Relaxed structures: Zn2SeTe

In Zn2SeTe, a fraction x of the Se atoms was replaced by S. Every composition used one cell of 12 atoms with 3 of these sites, and the atoms and the lattice relaxed.

Zn6Se2STe3 (P31m), relaxed in PBEsol:
{"group": "P31m", "cell": {"a": 7.101, "c": 6.739}, "sites": [["S", "1a", 0, 0, 0.1229], ["Se", "2b", "1/3", "2/3", 0.1232], ["Te", "3c", 0, 0.6706, 0.6282], ["Zn", "1a", 0, 0, 0.4673], ["Zn", "2b", "1/3", "2/3", 0.4845], ["Zn", "3c", 0, 0.6786, 0.0182]]}
